Tetragonal Hf3NbCN3 from first principles

Hf3NbCN3 was built from Hf3ZrCN3 (P4/mmm; itself made from HfN by substitution) by replacing Zr by Nb.

We optimised the atoms and lattice with plane-wave r2SCAN, keeping the symmetry. For comparison we relaxed it with PBEsol.

Computing times, on virtual CPUs of a shared AMD EPYC server
Method | k-points | One run
r2SCAN | 11×11×4 | 60 s on 1 CPU
PBEsol | 11×11×4 | 39 s on 1 CPU
r2SCAN+D3(BJ)-ATM+SOC | 11×11×4 | 1.7 min on 1 CPU
HSE06 | 9×9×3 | 32 s on 4 CPUs
HISS | 9×9×3 | 38 s on 4 CPUs
PBEsol+DMFT (w2dynamics) | 14×14×4 | not given
One run is the wall time to compute the 8-atom cell from scratch, at fixed geometry with those k-points, plus any analysis of its bands, orbitals and charges, which differs between methods. DMFT's k-points and times are for primitive cells, which can have fewer atoms, and one run covers its bands and all the iterations of its loop.

The formation energy's elemental references include diamond-cubic C. The resistivity is only the part that phonons cause in a perfect, ordered crystal, by the Boltzmann equation with harmonic phonons and no thermal expansion. In tests, half of 74 compounds measured 1.1 to 2 times r2SCAN's value, or 1.2 to 2.1 times PBEsol's, in part from their defects. A quarter measured more, carbides often several times as much, and a few about a third less than was computed. Spin-orbit coupling is left out, and can matter with Hf: in tests with Ta, W, Re, Ir and Pt, leaving it out put the resistivity 4 to 36% low. The mean over directions is the inverse of the mean conductivity, and is near a polycrystal's value.

Property | Method and value
Formation energy (eV/atom) | r2SCAN gives −1.586, PBEsol gives −1.557
Volume per atom (Å³) | r2SCAN gives 11.58, PBEsol gives 11.35
Resistivity from phonons at 300 K (mean over directions), in μΩ cm | r2SCAN gives 25.3, PBEsol gives 17.5
Bulk modulus (GPa) | PBEsol gives 286

It has no band gap in r2SCAN, and the states at the Fermi level are mainly Hf d and Nb d. It has none in HSE06 or HISS either. Dynamical mean-field theory (PBEsol+DMFT in w2dynamics; U = 3.1 eV and J = 0.48 eV on Nb d; a static U of 6 eV on N p) describes the paramagnet at 600 K. Such results depend on U and J, and some true Mott insulators stay metals. The paramagnet is a Fermi liquid. It has a mass enhancement of 1.0 and no large unscreened d moment.

At 0 K, r2SCAN finds no imaginary vibration in a supercell of 256 atoms.

The crystal is tetragonal (P4/mmm). Its primitive cell in extended XYZ format, in Å:
8
Lattice="3.1922 0 0 0 3.1922 0 0 0 9.0883" pbc="T T T"
C 0 0 0
N 1.596 1.596 2.313
N 0 0 4.544
N 1.596 1.596 6.776
Nb 1.596 1.596 0
Hf 0 0 6.9
Hf 0 0 2.188
Hf 1.596 1.596 4.544